La3Ag2Al4 (C2/m)

The starting structure is a calculated one from the Alexandria database (agm003339249).

Structure relaxed by r2SCAN in the program VASP. Relaxed separately: PBEsol (GPAW) and the machine-learned potential SevenNet-l3i5.

Computing times, on virtual CPUs of a shared Intel Xeon server
Method | k-points | One run
r2SCAN (VASP) | 7×7×4 | not given
r2SCAN (GPAW) | 7×7×4 | 43 min on 8 CPUs
PBEsol (GPAW) | 7×7×4 | 19 min on 8 CPUs
MS0 (VASP) | 7×7×4 | not given
SevenNet-l3i5 | n/a | under 1 s on 1 CPU
One run is the wall time to compute the 9-atom cell from scratch, at fixed geometry with those k-points, plus any analysis of its bands, orbitals and charges, which differs between methods.

The density of states is a broadened average over interpolated bands, and can be 20% or more from the value at the Fermi level itself.

data_La3Ag2Al4
_symmetry_space_group_name_H-M 'C2/m'
_symmetry_Int_Tables_number 12
_cell_length_a 11.326
_cell_length_b 4.718
_cell_length_c 8.909
_cell_angle_alpha 90
_cell_angle_beta 112.57
_cell_angle_gamma 90
loop_
_atom_site_label
_atom_site_fract_x
_atom_site_fract_y
_atom_site_fract_z
Al1 0.0196 0 0.3605
Al2 0.7405 0 0.0759
Ag1 0.5937 0 0.2646
La1 0 0 0
La2 0.3233 0 0.3469

Property | Method and value
Formation energy (eV/atom) | r2SCAN gives −0.456, PBEsol gives −0.411, SevenNet-l3i5 gives −0.437
Volume per atom (Å³) | r2SCAN gives 24.42, PBEsol gives 23.52, SevenNet-l3i5 gives 24.96
Bulk modulus (GPa) | SevenNet-l3i5 gives 52
Density of states at E_F (states/eV per atom) | r2SCAN gives 0.64, PBEsol gives 0.68

It has no band gap in r2SCAN.

At 0 K, SevenNet-l3i5 finds it unstable, with imaginary vibration at the zone centre (down to 41i cm⁻¹).